Crystal record: Mn2AgSnSe4 (I-42m)

The starting structure is a calculated one from the Alexandria database (agm004872544).

Structure relaxed by r2SCAN in the program VASP. Also run on that structure: the hybrid HSE06 (VASP). Relaxed separately: PBEsol (VASP) and the machine-learned potential MACE-MPA-0.

Computing times, on virtual CPUs of a shared Intel Xeon server
Method | k-points | One run
r2SCAN (VASP) | 9×9×9 | not given
r2SCAN (GPAW) | 9×9×9 | 2.2 h on 8 CPUs
PBEsol (VASP) | 9×9×9 | not given
revTPSS (VASP) | 9×9×9 | not given
v2-sregTM (VASP) | 9×9×9 | not given
HSE06 (VASP) | 5×5×5 | not given
MACE-MPA-0 | n/a | under 1 s on 1 CPU
PBEsol+DMFT (w2dynamics) | 6×6×6 | not given
One run is the wall time to compute the 8-atom cell from scratch, at fixed geometry with those k-points, plus any analysis of its bands, orbitals and charges, which differs between methods. DMFT's k-points and times are for primitive cells, which can have fewer atoms, and one run covers its bands and all the iterations of its loop.

r2SCAN tends to overstate a metal's moments. The formation energy's elemental references include antiferromagnetic fcc Mn. The density of states is a broadened average over interpolated bands, and can be 20% or more from the value at the Fermi level itself. Bulk Mn2AgSnSe4 was computed with one antiparallel order, which can lower its symmetry. At its relaxed geometry under PBEsol, the parallel order ends about 55 meV per magnetic atom higher, and no other order was tried.

data_Mn2AgSnSe4
_symmetry_space_group_name_H-M 'I-42m'
_symmetry_Int_Tables_number 121
_cell_length_a 6.004
_cell_length_b 6.004
_cell_length_c 12.047
_cell_angle_alpha 90
_cell_angle_beta 90
_cell_angle_gamma 90
loop_
_atom_site_label
_atom_site_fract_x
_atom_site_fract_y
_atom_site_fract_z
Mn1 0 0.5 0.25
Se1 0.2559 0.2559 0.3644
Ag1 0 0 0
Sn1 0 0 0.5

At 0 K, MACE-MPA-0 finds no imaginary vibration in a supercell of 64 atoms.

Property | r2SCAN | HSE06 | PBEsol | MACE-MPA-0
Formation energy (eV/atom) | −0.570 | n/a | −0.238 | −0.362
Spin moment per atom (μB) | 0.00 | 0.12 | 0.00 | n/a
Volume per atom (Å³) | 27.15 | n/a | 25.48 | 27.90
Bulk modulus (GPa) | n/a | n/a | n/a | 39
Density of states at E_F (states/eV per atom) | 0.55 | n/a | 0.54 | n/a

It has no band gap in r2SCAN, and the states at the Fermi level are mainly Se p and Sn s. In GPAW, r2SCAN converged to another spin state. r2SCAN-L in the program VASP has no result, as it failed a test of convergence. Dynamical mean-field theory (PBEsol+DMFT in w2dynamics; U = 6 eV and J = 0.76 eV on Mn d; a static U of 3 eV on Se p) describes the paramagnet at 600 K. Such results depend on U and J, and some true Mott insulators stay metals. The paramagnet is a bad metal with frozen moments, and no quasiparticles at the Fermi level. It has unscreened d moments of up to 4.4 μB.